Relaxed structures: Ge3N4

One point defect at a time was put into Ge3N4: Ge interstitial; H interstitial. The perfect cell has 28 atoms. Its lattice was held, and the atoms relaxed.

Ge3N4 (I-43d), relaxed in PBE (GPAW):
{"group": "I-43d", "cell": {"a": 6.897}, "sites": [["Ge", "12b", 0, 0.25, 0.875], ["N", "16c", 0.0257, 0.0257, 0.0257]]}

A neutral Ge interstitial in Ge3N4 (I-43d), 28-atom cell, relaxed in PBE (GPAW):
29
Lattice="-6.8972 0 0 0 -6.8972 0 0 0 6.8972" pbc="T T T"
N -6.827 -6.652 0.009
Ge -1.739 -2.597 0.02
N -0.245 -3.653 0.156
Ge -3.514 -5.19 0.893
Ge -4.886 -2.301 1.008
Ge -0.836 -6.863 1.649
N -1.801 -1.551 1.572
N -1.884 -5.307 1.796
Ge -6.251 -3.862 1.82
N -5.075 -5.285 1.887
N -4.787 -1.252 2.462
Ge -3.092 -1.581 2.973
Ge -5.064 -6.446 3.328
N -0.303 -3.429 3.326
N -0.056 -0.054 3.363
Ge -1.835 -4.486 3.475
N -3.279 -3.344 3.585
N -3.234 -6.799 3.781
Ge -0.077 -1.776 4.142
N -5.314 -5.1 4.922
Ge -4.409 -3.48 5.043
N -5.361 -1.842 5.024
N -1.634 -5.149 5.178
N -1.561 -1.609 5.338
Ge -2.378 -6.82 5.366
Ge -6.87 -5.069 5.917
Ge -5.252 -0.64 6.473
N -3.592 -6.681 6.729
N -3.502 -3.439 6.874

A neutral H interstitial in Ge3N4 (I-43d), 28-atom cell, relaxed in PBE (GPAW):
{"group": "R3", "cell": {"a": 9.754, "c": 11.946}, "sites": [["Ge", "9b", 0.0413, 0.8338, 0.2162], ["Ge", "9b", 0.042, 0.2078, 0.9659], ["Ge", "9b", 0.0427, 0.2175, 0.4644], ["Ge", "9b", 0.0434, 0.8311, 0.7172], ["H", "3a", 0, 0, 0.5781], ["N", "3a", 0, 0, 0.2403], ["N", "3a", 0, 0, 0.4891], ["N", "3a", 0, 0, 0.7219], ["N", "3a", 0, 0, 0.9811], ["N", "9b", 0.0145, 0.5311, 0.0146], ["N", "9b", 0.0145, 0.5297, 0.5159], ["N", "9b", 0.0146, 0.4837, 0.2656], ["N", "9b", 0.0167, 0.4862, 0.7648]]}
